Relaxed structures: In2O3

In In2O3, one In atom in 12 was replaced by Ge, Cd or W. All runs used one cell of 30 atoms, in which the atoms and the lattice relaxed.

Ge substituting for In in In2O3 (R-3c), 1 in 12, relaxed in PBEsol (GPAW):
30
Lattice="-5.483 0 0 2.7415 4.7484 0 0 0 -14.4736" pbc="T T T"
In 0 3.166 -14.151
O -1.922 0.177 -13.291
O -4.369 1.576 -13.291
O -1.934 2.996 -13.291
In 0 0 -12.382
In -2.742 1.583 -11.711
O -3.863 0.01 -10.817
O -0.819 1.398 -10.817
O -3.543 3.34 -10.817
In 0 3.166 -9.975
In 0 0 -9.253
O 0.801 1.777 -8.369
O -1.603 3.166 -8.369
O 0.802 4.554 -8.369
In -2.742 1.583 -7.614
In 0 3.166 -6.809
O -3.767 0.169 -5.952
O -1.004 1.402 -5.952
O -3.454 3.178 -5.952
Ge 0 0 -5.068
In -2.742 1.583 -4.503
O 0.745 1.34 -3.752
O -1.953 3.434 -3.752
O 1.209 4.723 -3.752
In 0 3.166 -2.833
In 0 0 -2.029
O -0.836 1.787 -1.295
O 1.612 3.131 -1.295
O -0.776 4.579 -1.295
In -2.742 1.583 -0.347

Cd substituting for In in In2O3 (R-3c), 1 in 12, spin-polarized, relaxed in PBEsol (GPAW):
30
Lattice="-5.5157 0 0 2.7578 4.7767 0 0 0 -14.5558" pbc="T T T"
In 0 3.184 -14.194
O -1.943 0.18 -13.34
O -4.388 1.593 -13.34
O -1.942 3.004 -13.34
In 0 0 -12.488
In -2.758 1.592 -11.784
O -3.884 0 -10.927
O -0.816 1.413 -10.927
O 1.942 3.364 -10.927
In 0 3.184 -10.071
In 0 0 -9.368
O 0.815 1.771 -8.512
O -1.631 3.186 -8.512
O 0.817 4.597 -8.512
In -2.758 1.592 -7.649
In 0 3.184 -6.949
O -3.514 0.186 -6.08
O -1.162 1.641 -6.08
O -3.598 2.95 -6.08
Cd 0 0 -5.217
In -2.758 1.592 -4.51
O -1.662 0.02 -3.587
O -4.667 1.429 -3.587
O -1.944 3.328 -3.587
In 0 3.184 -2.75
In 0 0 -2.087
O -0.81 1.766 -1.193
O 1.634 3.192 -1.193
O -0.824 4.596 -1.193
In -2.758 1.592 -0.352

W substituting for In in In2O3 (R-3c), 1 in 12, relaxed in PBEsol (GPAW) (doubtful):
30
Lattice="-5.5497 0 0 2.7748 4.8062 0 0 0 -14.6146" pbc="T T T"
In 0 3.204 -14.243
O -1.942 0.183 -13.435
O -4.42 1.59 -13.435
O -1.963 3.033 -13.435
In 0 0 -12.541
In -2.775 1.602 -11.838
O -0.818 1.429 -10.995
O 1.946 3.383 -10.995
O -1.128 4.8 -10.995
In 0 3.204 -10.115
In 0 0 -9.45
O 0.828 1.771 -8.568
O -1.655 3.203 -8.568
O 0.827 4.638 -8.568
In -2.775 1.602 -7.828
In 0 3.204 -6.906
O -4.014 0.527 -5.98
O -1.224 1.066 -5.98
O -3.086 3.213 -5.98
W 0 0 -5.114
In -2.775 1.602 -4.399
O 0.748 1.35 -3.674
O -1.98 3.483 -3.674
O 1.232 4.779 -3.674
In 0 3.204 -2.782
In 0 0 -1.928
O -0.848 1.812 -1.265
O 1.63 3.166 -1.265
O -0.782 4.635 -1.265
In -2.775 1.602 -0.326
